Relaxed structures: Sr2LuFeO6

Biaxial strain was applied to Sr2LuFeO6 in the (001) plane. Positive strain is tensile. The atoms and the rest of the lattice relaxed, so that the only stress is the imposed one.

Sr2LuFeO6 (Fm-3m), spin-polarized, not the ground state, unstable to distortion according to a learned potential, relaxed in r2SCAN (VASP):
{"group": "Fm-3m", "cell": {"a": 7.976}, "sites": [["Fe", "4b", 0, 0, 0.5], ["Lu", "4a", 0, 0, 0], ["O", "24e", 0, 0, 0.2681], ["Sr", "8c", 0.25, 0.25, 0.25]]}

Sr2LuFeO6 (Fm-3m), spin-polarized, not the ground state, unstable to distortion according to a learned potential, relaxed in PBEsol (GPAW):
{"group": "Fm-3m", "cell": {"a": 7.945}, "sites": [["Fe", "4b", 0, 0, 0.5], ["Lu", "4a", 0, 0, 0], ["O", "24e", 0, 0, 0.2671], ["Sr", "8c", 0.25, 0.25, 0.25]]}

Sr2LuFeO6 (Fm-3m), -2% biaxial strain in the (001) plane, spin-polarized, not the ground state, relaxed in r2SCAN (VASP):
{"group": "I4/mmm", "cell": {"a": 5.527, "c": 8.068}, "sites": [["Fe", "2b", 0, 0, 0.5], ["Lu", "2a", 0, 0, 0], ["O", "4e", 0, 0, 0.2667], ["O", "8h", 0.2317, 0.2317, 0.5], ["Sr", "4d", 0, 0.5, 0.25]]}

Sr2LuFeO6 (Fm-3m), -2% biaxial strain in the (001) plane, spin-polarized, not the ground state, relaxed in PBEsol (GPAW):
{"group": "I4/mmm", "cell": {"a": 5.506, "c": 8.038}, "sites": [["Fe", "2b", 0, 0, 0.5], ["Lu", "2a", 0, 0, 0], ["O", "4e", 0, 0, 0.2655], ["O", "8h", 0.2326, 0.2326, 0.5], ["Sr", "4d", 0, 0.5, 0.25]]}

Sr2LuFeO6 (Fm-3m), -1% biaxial strain in the (001) plane, spin-polarized, not the ground state, relaxed in r2SCAN (VASP):
{"group": "I4/mmm", "cell": {"a": 5.584, "c": 8.021}, "sites": [["Fe", "2b", 0, 0, 0.5], ["Lu", "2a", 0, 0, 0], ["O", "4e", 0, 0, 0.2674], ["O", "8h", 0.2318, 0.2318, 0.5], ["Sr", "4d", 0, 0.5, 0.25]]}

Sr2LuFeO6 (Fm-3m), -1% biaxial strain in the (001) plane, spin-polarized, not the ground state, relaxed in PBEsol (GPAW):
{"group": "I4/mmm", "cell": {"a": 5.562, "c": 7.992}, "sites": [["Fe", "2b", 0, 0, 0.5], ["Lu", "2a", 0, 0, 0], ["O", "4e", 0, 0, 0.2662], ["O", "8h", 0.2326, 0.2326, 0.5], ["Sr", "4d", 0, 0.5, 0.25]]}

Sr2LuFeO6 (Fm-3m), +1% biaxial strain in the (001) plane, spin-polarized, not the ground state, relaxed in r2SCAN (VASP):
{"group": "I4/mmm", "cell": {"a": 5.696, "c": 7.933}, "sites": [["Fe", "2b", 0, 0, 0.5], ["Lu", "2a", 0, 0, 0], ["O", "4e", 0, 0, 0.2687], ["O", "8h", 0.2321, 0.2321, 0.5], ["Sr", "4d", 0, 0.5, 0.25]]}

Sr2LuFeO6 (Fm-3m), +1% biaxial strain in the (001) plane, spin-polarized, not the ground state, relaxed in PBEsol (GPAW):
{"group": "I4/mmm", "cell": {"a": 5.674, "c": 7.901}, "sites": [["Fe", "2b", 0, 0, 0.5], ["Lu", "2a", 0, 0, 0], ["O", "4e", 0, 0, 0.268], ["O", "8h", 0.2332, 0.2332, 0.5], ["Sr", "4d", 0, 0.5, 0.25]]}

Sr2LuFeO6 (Fm-3m), +2% biaxial strain in the (001) plane, spin-polarized, not the ground state, relaxed in r2SCAN (VASP):
{"group": "I4/mmm", "cell": {"a": 5.753, "c": 7.894}, "sites": [["Fe", "2b", 0, 0, 0.5], ["Lu", "2a", 0, 0, 0], ["O", "4e", 0, 0, 0.2694], ["O", "8h", 0.2323, 0.2323, 0.5], ["Sr", "4d", 0, 0.5, 0.25]]}

Sr2LuFeO6 (Fm-3m), +2% biaxial strain in the (001) plane, spin-polarized, not the ground state, relaxed in PBEsol (GPAW):
{"group": "I4/mmm", "cell": {"a": 5.73, "c": 7.862}, "sites": [["Fe", "2b", 0, 0, 0.5], ["Lu", "2a", 0, 0, 0], ["O", "4e", 0, 0, 0.2687], ["O", "8h", 0.2334, 0.2334, 0.5], ["Sr", "4d", 0, 0.5, 0.25]]}

Sr2LuFeO6 (Fm-3m), +2% biaxial strain in the (001) plane, other dimensions held, spin-polarized, not the ground state, relaxed in r2SCAN (VASP):
{"group": "I4/mmm", "cell": {"a": 5.753, "c": 7.976}, "sites": [["Fe", "2b", 0, 0, 0.5], ["Lu", "2a", 0, 0, 0], ["O", "4e", 0, 0, 0.2692], ["O", "8h", 0.2321, 0.2321, 0.5], ["Sr", "4d", 0, 0.5, 0.25]]}

Sr2LuFeO6 (Fm-3m), +2% biaxial strain in the (001) plane, other dimensions held, spin-polarized, not the ground state, relaxed in PBEsol (GPAW):
{"group": "I4/mmm", "cell": {"a": 5.73, "c": 7.945}, "sites": [["Fe", "2b", 0, 0, 0.5], ["Lu", "2a", 0, 0, 0], ["O", "4e", 0, 0, 0.2686], ["O", "8h", 0.2331, 0.2331, 0.5], ["Sr", "4d", 0, 0.5, 0.25]]}
